Relaxed structures: Hf2WS2Se4

A uniaxial stress strained Hf2WS2Se4 along [1-100]. Positive strain is tensile. Indices refer to the conventional cell of the ordered crystal (P3m1). The atoms and the rest of the lattice relaxed, so that the only stress is the imposed one.

Hf2WS2Se4 (P3m1), unstable to distortion according to a learned potential, relaxed in rev-vdW-DF2 (VASP):
{"group": "P3m1", "cell": {"a": 3.476, "c": 19.76}, "sites": [["Hf", "1a", 0, 0, 0.9976], ["Hf", "1b", "1/3", "2/3", 0.333], ["S", "1b", "1/3", "2/3", 0.5767], ["S", "1b", "1/3", "2/3", 0.7268], ["Se", "1a", 0, 0, 0.2457], ["Se", "1a", 0, 0, 0.4205], ["Se", "1b", "1/3", "2/3", 0.0851], ["Se", "1b", "1/3", "2/3", 0.9101], ["W", "1a", 0, 0, 0.6518]]}

Hf2WS2Se4 (P3m1), unstable to distortion according to a learned potential, relaxed in r2SCAN+rVV10 (VASP):
{"group": "P3m1", "cell": {"a": 3.483, "c": 19.907}, "sites": [["Hf", "1a", 0, 0, 0.9977], ["Hf", "1b", "1/3", "2/3", 0.3331], ["S", "1b", "1/3", "2/3", 0.5776], ["S", "1b", "1/3", "2/3", 0.7255], ["Se", "1a", 0, 0, 0.2474], ["Se", "1a", 0, 0, 0.4189], ["Se", "1b", "1/3", "2/3", 0.0835], ["Se", "1b", "1/3", "2/3", 0.912], ["W", "1a", 0, 0, 0.6516]]}

Hf2WS2Se4 (P3m1), -2.4% uniaxial strain along [1-100], relaxed in rev-vdW-DF2 (VASP):
{"group": "Cm", "cell": {"a": 5.876, "b": 3.509, "c": 19.819, "beta": 90.24}, "sites": [["Hf", "2a", 0.3357, 0, 0.3327], ["Hf", "2a", 0.4953, 0.5, 0.9977], ["S", "2a", 0.335, 0, 0.5768], ["S", "2a", 0.3372, 0, 0.7271], ["Se", "2a", 0.3383, 0, 0.9099], ["Se", "2a", 0.3399, 0, 0.0855], ["Se", "2a", 0.4915, 0.5, 0.2451], ["Se", "2a", 0.4924, 0.5, 0.4207], ["W", "2a", 0.0014, 0, 0.652]]}

Hf2WS2Se4 (P3m1), -2.4% uniaxial strain along [1-100], relaxed in r2SCAN+rVV10 (VASP):
{"group": "Cm", "cell": {"a": 5.888, "b": 3.517, "c": 19.94, "beta": 90.02}, "sites": [["Hf", "2a", 0.3332, 0, 0.667], ["Hf", "2a", 0.4991, 0.5, 0.0024], ["S", "2a", 0.3347, 0, 0.2741], ["S", "2a", 0.3349, 0, 0.4224], ["Se", "2a", 0.3375, 0, 0.9164], ["Se", "2a", 0.3377, 0, 0.0883], ["Se", "2a", 0.4944, 0.5, 0.581], ["Se", "2a", 0.4948, 0.5, 0.7528], ["W", "2a", 0.0004, 0, 0.3482]]}

Hf2WS2Se4 (P3m1), -1.2% uniaxial strain along [1-100], relaxed in rev-vdW-DF2 (VASP):
{"group": "Cm", "cell": {"a": 5.949, "b": 3.493, "c": 19.787, "beta": 90.09}, "sites": [["Hf", "2a", 0.3333, 0, 0.333], ["Hf", "2a", 0.4991, 0.5, 0.9975], ["S", "2a", 0.3341, 0, 0.5767], ["S", "2a", 0.3349, 0, 0.7269], ["Se", "2a", 0.3355, 0, 0.91], ["Se", "2a", 0.3362, 0, 0.0851], ["Se", "2a", 0.4963, 0.5, 0.2456], ["Se", "2a", 0.4967, 0.5, 0.4206], ["W", "2a", 0.0005, 0, 0.6518]]}

Hf2WS2Se4 (P3m1), -1.2% uniaxial strain along [1-100], relaxed in r2SCAN+rVV10 (VASP):
{"group": "Cm", "cell": {"a": 5.961, "b": 3.499, "c": 19.931, "beta": 90.04}, "sites": [["Hf", "2a", 0.3338, 0, 0.3331], ["Hf", "2a", 0.4988, 0.5, 0.9977], ["S", "2a", 0.3341, 0, 0.5776], ["S", "2a", 0.3344, 0, 0.7256], ["Se", "2a", 0.3343, 0, 0.9119], ["Se", "2a", 0.3348, 0, 0.0835], ["Se", "2a", 0.4979, 0.5, 0.2473], ["Se", "2a", 0.4982, 0.5, 0.419], ["W", "2a", 0.0005, 0, 0.6516]]}

Hf2WS2Se4 (P3m1), +1.2% uniaxial strain along [1-100], relaxed in rev-vdW-DF2 (VASP):
{"group": "Cm", "cell": {"a": 6.093, "b": 3.46, "c": 19.74, "beta": 90.26}, "sites": [["Hf", "2a", 0.1656, 0.5, 0.333], ["Hf", "2a", 0.4984, 0.5, 0.9976], ["S", "2a", 0.1686, 0.5, 0.5767], ["S", "2a", 0.1707, 0.5, 0.7266], ["Se", "2a", 0.1668, 0.5, 0.9103], ["Se", "2a", 0.1688, 0.5, 0.085], ["Se", "2a", 0.495, 0.5, 0.2458], ["Se", "2a", 0.4969, 0.5, 0.4205], ["W", "2a", 0.0025, 0, 0.6517]]}

Hf2WS2Se4 (P3m1), +1.2% uniaxial strain along [1-100], relaxed in r2SCAN+rVV10 (VASP):
{"group": "Cm", "cell": {"a": 6.105, "b": 3.47, "c": 19.884, "beta": 90.26}, "sites": [["Hf", "2a", 0.0068, 0, 0.002], ["Hf", "2a", 0.1655, 0.5, 0.6669], ["S", "2a", 0.1601, 0.5, 0.2749], ["S", "2a", 0.1624, 0.5, 0.4226], ["Se", "2a", 0.1741, 0.5, 0.9163], ["Se", "2a", 0.177, 0.5, 0.0876], ["Se", "2a", 0.4951, 0.5, 0.5812], ["Se", "2a", 0.4981, 0.5, 0.7524], ["W", "2a", 0.4943, 0.5, 0.3488]]}

Hf2WS2Se4 (P3m1), +2.4% uniaxial strain along [1-100], relaxed in rev-vdW-DF2 (VASP):
{"group": "Cm", "cell": {"a": 6.165, "b": 3.448, "c": 19.714, "beta": 90.3}, "sites": [["Hf", "2a", 0.164, 0.5, 0.333], ["Hf", "2a", 0.4979, 0.5, 0.9977], ["S", "2a", 0.1705, 0.5, 0.5767], ["S", "2a", 0.1731, 0.5, 0.7264], ["Se", "2a", 0.1677, 0.5, 0.9105], ["Se", "2a", 0.1702, 0.5, 0.085], ["Se", "2a", 0.4917, 0.5, 0.2459], ["Se", "2a", 0.4939, 0.5, 0.4204], ["W", "2a", 0.0043, 0, 0.6516]]}

Hf2WS2Se4 (P3m1), +2.4% uniaxial strain along [1-100], relaxed in r2SCAN+rVV10 (VASP):
{"group": "Cm", "cell": {"a": 6.178, "b": 3.457, "c": 19.865, "beta": 90.23}, "sites": [["Hf", "2a", 0.0066, 0, 0.0019], ["Hf", "2a", 0.1633, 0.5, 0.6668], ["S", "2a", 0.1628, 0.5, 0.2751], ["S", "2a", 0.1647, 0.5, 0.4227], ["Se", "2a", 0.1756, 0.5, 0.9164], ["Se", "2a", 0.1781, 0.5, 0.0874], ["Se", "2a", 0.4915, 0.5, 0.5812], ["Se", "2a", 0.4942, 0.5, 0.7522], ["W", "2a", 0.4966, 0.5, 0.3489]]}

Hf2WS2Se4 (P3m1), +2.4% uniaxial strain along [1-100], other dimensions held, relaxed in rev-vdW-DF2 (VASP):
{"group": "Cm", "cell": {"a": 6.165, "b": 3.476, "c": 19.766, "beta": 90.0}, "sites": [["Hf", "2a", 0.1663, 0.5, 0.667], ["Hf", "2a", 0.4991, 0.5, 0.0021], ["S", "2a", 0.1683, 0.5, 0.2741], ["S", "2a", 0.1683, 0.5, 0.4231], ["Se", "2a", 0.169, 0.5, 0.9152], ["Se", "2a", 0.1693, 0.5, 0.089], ["Se", "2a", 0.4958, 0.5, 0.58], ["Se", "2a", 0.4962, 0.5, 0.7536], ["W", "2a", 0.0011, 0, 0.3486]]}

Hf2WS2Se4 (P3m1), +2.4% uniaxial strain along [1-100], other dimensions held, relaxed in r2SCAN+rVV10 (VASP):
{"group": "Cm", "cell": {"a": 6.178, "b": 3.483, "c": 19.906, "beta": 90.0}, "sites": [["Hf", "2a", 0.1644, 0.5, 0.667], ["Hf", "2a", 0.4999, 0.5, 0.0019], ["S", "2a", 0.1692, 0.5, 0.4223], ["S", "2a", 0.1692, 0.5, 0.2753], ["Se", "2a", 0.1692, 0.5, 0.9166], ["Se", "2a", 0.1695, 0.5, 0.0871], ["Se", "2a", 0.4948, 0.5, 0.5817], ["Se", "2a", 0.4949, 0.5, 0.7521], ["W", "2a", 0.0022, 0, 0.3488]]}
